Magnetic moments of HgV2O4 (I41/a)

The starting structure is that of ZnFe2O4 (Fd-3m), with Fe replaced by V, and Zn replaced by Hg.

VASP relaxed the atoms and the lattice in PBE+U, with PBE PAW potentials (O, V_pv, Hg), a 520 eV cutoff, Gaussian smearing of 0.05 eV, U = 3.25 eV on V d and 5×5×5 k-points along the computed cell's own vectors. r2SCAN was run once at that geometry, with no U, from the same starting spins. The spins are collinear and spin–orbit coupling is left out, so no moment has an orbital part. An atom's moment is the part within a sphere round it, so the atoms' moments needn't add up to the cell's. In a test, such moments on V to Ni lay typically 0.2 to 0.4 μB from measured ordered moments. In a test, a search of spin orders like the one below ended with antiparallel spins for three in four known antiferromagnets, and with parallel ones for seven in eight ferromagnets.

Computing times, on virtual CPUs of a shared server
Method | k-points | Work | Runs | Total CPU time
PBE+U (VASP) | 5×5×5 | 1 cell of 14 atoms, relaxed | 18 | 16 h
r2SCAN (VASP) | 5×5×5 | 1 cell of 14 atoms, fixed geometry | 1 | 1.8 h
A total includes any relaxation, mostly from another method's geometry, and further runs for band edges, spin states, other properties or references, whose cells and meshes can differ.

The relaxed crystal lies within 0.1 Å of the higher symmetry I41/amd. In a test of crystals so near a higher symmetry, about one in twenty had stopped over 1 meV per atom short of its minimum. The PBE+U formation energy is against the pure elements, each relaxed by the same method but with no U on V. It includes the fitted corrections of Wang et al. (2021) that the Materials Project uses: −0.687 eV for each O and −1.700 eV for each V. In a test on known compounds, such values lay typically 0.05 eV per atom from measured enthalpies, and over 0.18 in one case of ten. It doesn't show whether the crystal is stable against other compounds.

The crystal is tetragonal, I41/a (No. 88, origin choice 1), with a = 6.367 Å, c = 8.810 Å. These and the sites are of the conventional cell, and the computed one has 14 atoms.

Element | Site | Position | Spin moment in PBE+U (μB) | Spin moment in r2SCAN (μB)
O | 16f | 0.2087, 0.4928, 0.1431 | −0.02 | −0.01
V | 8c | 0, 1/4, 0.1250 | 1.90 | 1.85
Hg | 4b | 0, 0, 1/2 | 0.04 | 0.05

Net spin moment of the 14-atom cell: PBE+U gives 8.00 μB, r2SCAN gives 7.98 μB
Formation energy: PBE+U gives −1.983 eV/atom
Volume: PBE+U gives 12.75 Å³ per atom

In PBE+U the state given has parallel spins, and a gap at the computed k-points. Its spins started with sizes of 3 μB on V. The crystal was first relaxed from a start with parallel spins, and two other patterns of signs were then tried at that geometry. The first state was taken further. The nearest other had antiparallel spins that cancel, and lay 19 meV per atom of V above it. An order that wasn't tried may lie lower. While the symmetry was kept, the lowest of these states had partly filled d levels and no gap. So it was relaxed again with no symmetry, which lets the d orbitals fill otherwise. That lowered it by 119 meV per atom, and gave the structure and values here. The orders weren't compared again. Any distortions of under 0.02 Å were then averaged out. The crystal started in the space group Fd-3m and ended in I41/a. That change may belong to this one state at 0 K, and need not be seen in a sample.